Relaxed structures: Ni2SeS3

One point defect at a time was put into a sheet of Ni2SeS3: S vacancy; Ni vacancy (next to 6 S); Se vacancy. The perfect cell has 36 atoms. Its lattice was held, and the atoms relaxed.

A sheet of Ni2SeS3, relaxed in HSE06:
36
Lattice="9.994 5.7701 0 -9.994 5.7701 0 0 0 15.8078" pbc="T T F"
Se -3.331 1.923 6.548
Se 3.331 1.923 6.548
Se 0 7.693 6.548
S 0 1.936 6.757
S -8.318 4.802 6.757
S -5.008 4.802 6.757
S -1.655 4.802 6.757
S 1.655 4.802 6.757
S 5.008 4.802 6.757
S 8.318 4.802 6.757
S -3.331 7.706 6.757
S 3.331 7.706 6.757
Ni 0 0 7.904
Ni -4.997 2.885 7.904
Ni -1.666 2.885 7.904
Ni 1.666 2.885 7.904
Ni 4.997 2.885 7.904
Ni -6.663 5.77 7.904
Ni -3.331 5.77 7.904
Ni 0 5.77 7.904
Ni 3.331 5.77 7.904
Ni 6.663 5.77 7.904
Ni -1.666 8.655 7.904
Ni 1.666 8.655 7.904
S -1.677 0.968 9.051
S 1.677 0.968 9.051
S -3.331 3.834 9.051
S 3.331 3.834 9.051
S -5.008 6.738 9.051
S -1.655 6.738 9.051
S 1.655 6.738 9.051
S 5.008 6.738 9.051
S 0 9.604 9.051
Se -6.663 3.847 9.26
Se 0 3.847 9.26
Se 6.663 3.847 9.26

A sheet of Ni2SeS3, relaxed in PBEsol:
36
Lattice="10.0288 5.7901 0 -10.0288 5.7901 0 0 0 15.8078" pbc="T T F"
Se -3.343 1.93 6.564
Se 3.343 1.93 6.564
Se 0 7.72 6.564
S 0 1.943 6.785
S -8.346 4.818 6.785
S -5.026 4.818 6.785
S -1.66 4.818 6.785
S 1.66 4.818 6.785
S 5.026 4.818 6.785
S 8.346 4.818 6.785
S -3.343 7.733 6.785
S 3.343 7.733 6.785
Ni 0 0 7.904
Ni -5.014 2.895 7.904
Ni -1.671 2.895 7.904
Ni 1.671 2.895 7.904
Ni 5.014 2.895 7.904
Ni -6.686 5.79 7.904
Ni -3.343 5.79 7.904
Ni 0 5.79 7.904
Ni 3.343 5.79 7.904
Ni 6.686 5.79 7.904
Ni -1.671 8.685 7.904
Ni 1.671 8.685 7.904
S -1.683 0.972 9.023
S 1.683 0.972 9.023
S -3.343 3.847 9.023
S 3.343 3.847 9.023
S -5.026 6.762 9.023
S -1.66 6.762 9.023
S 1.66 6.762 9.023
S 5.026 6.762 9.023
S 0 9.637 9.023
Se -6.686 3.86 9.244
Se 0 3.86 9.244
Se 6.686 3.86 9.244

A neutral S vacancy in a sheet of Ni2SeS3, 36-atom cell, relaxed in HSE06:
35
Lattice="9.994 5.7701 0 -9.994 5.7701 0 0 0 15.8078" pbc="T T F"
Se -3.241 1.923 6.543
Se 3.241 1.923 6.543
Se 0 7.687 6.538
S -5.008 4.805 6.735
S 5.008 4.805 6.735
S -3.341 7.703 6.749
S 3.341 7.703 6.749
S -8.348 4.842 6.753
S -1.631 4.758 6.764
S 1.631 4.758 6.764
S 8.348 4.842 6.753
Ni -4.971 2.887 7.883
Ni 4.971 2.887 7.883
Ni -6.68 5.775 7.898
Ni -3.335 5.765 7.896
Ni 0 5.759 7.91
Ni 3.335 5.765 7.896
Ni 6.68 5.775 7.898
Ni -1.665 8.655 7.893
Ni 1.665 8.655 7.893
Ni -1.677 2.906 7.966
Ni 1.677 2.906 7.966
Ni 0 11.511 7.953
S -1.648 0.98 9.042
S 1.648 0.98 9.042
S -5.012 6.738 9.032
S -1.655 6.743 9.041
S 1.655 6.743 9.041
S 5.012 6.738 9.032
S -3.372 3.864 9.087
S 3.372 3.864 9.087
S 0 9.54 9.075
Se -6.638 3.843 9.24
Se 6.638 3.843 9.24
Se 0 3.83 9.281

A neutral S vacancy in a sheet of Ni2SeS3, 36-atom cell, relaxed in PBEsol:
35
Lattice="10.0288 5.7901 0 -10.0288 5.7901 0 0 0 15.8078" pbc="T T F"
Se -3.259 1.933 6.562
Se 3.259 1.933 6.562
Se 0 7.713 6.555
S -5.025 4.821 6.76
S -1.638 4.775 6.794
S 1.638 4.775 6.794
S 5.025 4.821 6.76
S -8.377 4.854 6.784
S 8.377 4.854 6.784
S -3.35 7.732 6.783
S 3.35 7.732 6.783
Ni -4.984 2.898 7.885
Ni 4.984 2.898 7.885
Ni -6.695 5.792 7.898
Ni -3.346 5.781 7.9
Ni 0 5.783 7.912
Ni 3.346 5.781 7.9
Ni 6.695 5.792 7.898
Ni -1.667 8.688 7.899
Ni 1.667 8.688 7.899
Ni -1.685 2.916 7.964
Ni 1.685 2.916 7.964
Ni 0 11.549 7.95
S -1.643 0.99 9.001
S 1.643 0.99 9.001
S -5.033 6.761 9.006
S -1.658 6.763 9.017
S 1.658 6.763 9.017
S 5.033 6.761 9.006
S 0 9.58 9.05
S -3.384 3.878 9.059
S 3.384 3.878 9.059
Se -6.661 3.861 9.225
Se 6.661 3.861 9.225
Se 0 3.829 9.257

A neutral S vacancy in a sheet of Ni2SeS3, 36-atom cell, relaxed in r2SCAN:
35
Lattice="10.0563 5.806 0 -10.0563 5.806 0 0 0 15.8078" pbc="T T F"
Se -3.27 1.94 6.537
Se 3.27 1.94 6.537
Se 0 7.733 6.532
S -5.04 4.834 6.733
S 5.04 4.834 6.733
S -1.643 4.789 6.764
S 1.643 4.789 6.764
S -8.399 4.863 6.752
S 8.399 4.863 6.752
S -3.36 7.754 6.753
S 3.36 7.754 6.753
Ni -5.003 2.909 7.888
Ni 5.003 2.909 7.888
Ni -6.719 5.81 7.894
Ni -3.359 5.799 7.9
Ni 0 5.796 7.91
Ni 3.359 5.799 7.9
Ni 6.719 5.81 7.894
Ni -1.672 8.708 7.898
Ni 1.672 8.708 7.898
Ni -1.703 2.932 7.966
Ni 1.703 2.932 7.966
Ni 0 11.567 7.95
S -1.648 0.992 9.023
S 1.648 0.992 9.023
S -5.051 6.782 9.033
S -1.664 6.78 9.045
S 1.664 6.78 9.045
S 5.051 6.782 9.033
S -3.397 3.889 9.093
S 3.397 3.889 9.093
S 0 9.599 9.083
Se -6.686 3.873 9.247
Se 6.686 3.873 9.247
Se 0 3.84 9.271

A neutral Ni vacancy (next to 6 S) in a sheet of Ni2SeS3, 36-atom cell, relaxed in HSE06:
35
Lattice="9.994 5.7701 0 -9.994 5.7701 0 0 0 15.8078" pbc="T T F"
S 7.868 4.553 6.242
Se -3.373 2.051 6.462
Se 0.081 7.609 6.462
Se 3.21 1.864 6.741
S 4.969 4.784 6.718
S -1.677 4.866 6.725
S -3.376 7.697 6.718
S 3.367 7.67 6.725
S 1.615 4.69 6.835
S -5.134 4.839 6.835
S -0.163 1.687 7.174
S 1.37 10.571 7.174
Ni 6.689 5.772 7.667
Ni -1.66 8.693 7.667
Ni 4.984 2.888 7.914
Ni -1.762 3.031 7.914
Ni 3.347 5.723 7.914
Ni -3.373 5.822 7.914
Ni -0.013 5.773 7.914
Ni 1.735 8.515 7.914
Ni 4.984 8.658 7.914
Ni 1.634 2.853 8.16
Ni -6.715 5.774 8.16
S -1.396 0.974 8.653
S 0.137 9.859 8.653
S 5.108 6.707 8.992
S -1.641 6.856 8.992
S 3.35 3.849 9.109
S -3.393 3.876 9.102
Se 6.758 3.912 9.086
S 1.651 6.68 9.102
S -4.995 6.762 9.109
Se -0.107 3.937 9.365
Se 3.347 9.494 9.365
S 2.099 1.223 9.585

A neutral Ni vacancy (next to 6 S) in a sheet of Ni2SeS3, 36-atom cell, relaxed in PBEsol:
35
Lattice="10.0288 5.7901 0 -10.0288 5.7901 0 0 0 15.8078" pbc="T T F"
S 7.849 4.542 6.246
Se -3.381 2.053 6.488
Se 0.078 7.641 6.488
Se 3.23 1.875 6.733
S 4.997 4.794 6.739
S -3.387 7.737 6.739
S -1.689 4.875 6.757
S 3.369 7.696 6.757
S 1.614 4.691 6.869
S -5.169 4.858 6.869
S -0.127 1.677 7.184
S 1.38 10.647 7.184
Ni 6.731 5.794 7.674
Ni -1.655 8.738 7.674
Ni 5.001 2.898 7.914
Ni -1.756 3.022 7.914
Ni 3.361 5.74 7.914
Ni -3.387 5.846 7.914
Ni -0.013 5.793 7.914
Ni 1.73 8.565 7.914
Ni 5.001 8.688 7.914
Ni 1.629 2.848 8.153
Ni -6.758 5.792 8.153
S -1.406 0.939 8.643
S 0.101 9.909 8.643
S 5.143 6.728 8.958
S -1.64 6.895 8.958
S 3.361 3.85 9.088
S -3.395 3.89 9.07
Se 6.773 3.921 9.094
S 1.662 6.711 9.07
S -5.024 6.792 9.088
Se -0.104 3.945 9.339
Se 3.355 9.533 9.339
S 2.154 1.254 9.581

A neutral Ni vacancy (next to 6 S) in a sheet of Ni2SeS3, 36-atom cell, relaxed in r2SCAN:
35
Lattice="10.0563 5.806 0 -10.0563 5.806 0 0 0 15.8078" pbc="T T F"
S 7.918 4.582 6.232
Se -3.397 2.062 6.455
Se 0.078 7.655 6.455
Se 3.23 1.875 6.731
S 4.995 4.808 6.709
S -1.69 4.892 6.727
S -3.404 7.744 6.709
S 3.382 7.718 6.727
S 1.617 4.707 6.84
S -5.181 4.868 6.84
S -0.155 1.7 7.178
S 1.385 10.643 7.178
Ni 6.735 5.806 7.66
Ni -1.669 8.752 7.66
Ni 5.015 2.906 7.914
Ni -1.772 3.049 7.914
Ni -0.013 5.809 7.914
Ni 3.37 5.756 7.914
Ni -3.396 5.862 7.914
Ni 1.745 8.569 7.914
Ni 5.015 8.712 7.914
Ni 1.643 2.866 8.167
Ni -6.762 5.811 8.167
S -1.412 0.974 8.65
S 0.129 9.918 8.65
S 5.154 6.75 8.987
S -1.643 6.911 8.987
S -3.408 3.9 9.1
S 3.378 3.874 9.118
Se 6.8 3.937 9.096
S 1.664 6.726 9.1
S -5.022 6.81 9.118
Se -0.104 3.963 9.372
Se 3.371 9.556 9.372
S 2.112 1.23 9.595

A neutral Se vacancy in a sheet of Ni2SeS3, 36-atom cell, relaxed in HSE06:
35
Lattice="9.994 5.7701 0 -9.994 5.7701 0 0 0 15.8078" pbc="T T F"
Se -6.641 7.681 6.525
Se 0 7.719 6.525
Se 6.641 7.681 6.525
S 0 1.94 6.725
S -1.652 4.8 6.725
S 1.652 4.8 6.725
S -5.02 4.816 6.778
S 5.02 4.816 6.778
S -3.349 7.709 6.778
S 3.349 7.709 6.778
S -1.67 10.555 6.778
S 1.67 10.555 6.778
Ni -1.644 2.897 7.842
Ni 1.644 2.897 7.842
Ni 0 5.745 7.842
Ni 0 0.014 7.904
Ni -4.973 2.886 7.922
Ni 4.973 2.886 7.922
Ni -6.675 5.79 7.922
Ni -3.32 5.763 7.904
Ni 3.32 5.763 7.904
Ni 6.675 5.79 7.922
Ni -1.655 8.634 7.922
Ni 1.655 8.634 7.922
S -1.632 1.037 9.053
S 1.632 1.037 9.053
S -3.249 3.838 9.053
S 3.249 3.838 9.053
S -5.007 6.738 9.073
S -1.618 6.665 9.053
S 1.618 6.665 9.053
S 5.007 6.738 9.073
S 0 9.605 9.073
Se -6.663 3.847 9.259
Se 6.663 3.847 9.259

A neutral Se vacancy in a sheet of Ni2SeS3, 36-atom cell, relaxed in PBEsol:
35
Lattice="10.0288 5.7901 0 -10.0288 5.7901 0 0 0 15.8078" pbc="T T F"
Se -6.663 7.707 6.544
Se 0 7.747 6.544
Se 6.663 7.707 6.544
S 0 1.954 6.758
S -5.034 4.832 6.806
S -1.651 4.813 6.758
S 1.651 4.813 6.758
S 5.034 4.832 6.806
S -3.359 7.734 6.806
S 3.359 7.734 6.806
S -1.675 10.594 6.806
S 1.675 10.594 6.806
Ni -1.645 2.91 7.84
Ni 1.645 2.91 7.84
Ni 0 5.76 7.84
Ni 0 0.008 7.904
Ni -4.987 2.895 7.92
Ni 4.987 2.895 7.92
Ni -6.7 5.814 7.92
Ni -3.336 5.786 7.904
Ni 3.336 5.786 7.904
Ni 6.7 5.814 7.92
Ni -1.658 8.661 7.92
Ni 1.658 8.661 7.92
S -1.642 1.043 9.021
S 1.642 1.043 9.021
S -3.261 3.847 9.021
S 3.261 3.847 9.021
S -1.619 6.69 9.021
S 1.619 6.69 9.021
S -5.026 6.762 9.047
S 5.026 6.762 9.047
S 0 9.637 9.047
Se -6.686 3.86 9.241
Se 6.686 3.86 9.241

A neutral Se vacancy in a sheet of Ni2SeS3, 36-atom cell, relaxed in r2SCAN:
35
Lattice="10.0563 5.806 0 -10.0563 5.806 0 0 0 15.8078" pbc="T T F"
Se -6.674 7.724 6.516
Se 6.674 7.724 6.516
Se 0 7.776 6.516
S 0 1.965 6.736
S -1.65 4.823 6.736
S 1.65 4.823 6.736
S -5.046 4.842 6.778
S 5.046 4.842 6.778
S -3.364 7.755 6.778
S 3.364 7.755 6.778
S -1.682 10.627 6.778
S 1.682 10.627 6.778
Ni -1.667 2.908 7.837
Ni 1.667 2.908 7.837
Ni 0 5.795 7.837
Ni 0 0.013 7.906
Ni -5.006 2.901 7.92
Ni 5.006 2.901 7.92
Ni -6.713 5.827 7.92
Ni -3.341 5.799 7.906
Ni 3.341 5.799 7.906
Ni 6.713 5.827 7.92
Ni -1.663 8.691 7.92
Ni 1.663 8.691 7.92
S -1.648 1.044 9.052
S 1.648 1.044 9.052
S -3.272 3.856 9.052
S 3.272 3.856 9.052
S -1.624 6.712 9.052
S 1.624 6.712 9.052
S -5.038 6.78 9.075
S 5.038 6.78 9.075
S 0 9.665 9.075
Se -6.704 3.871 9.266
Se 6.704 3.871 9.266
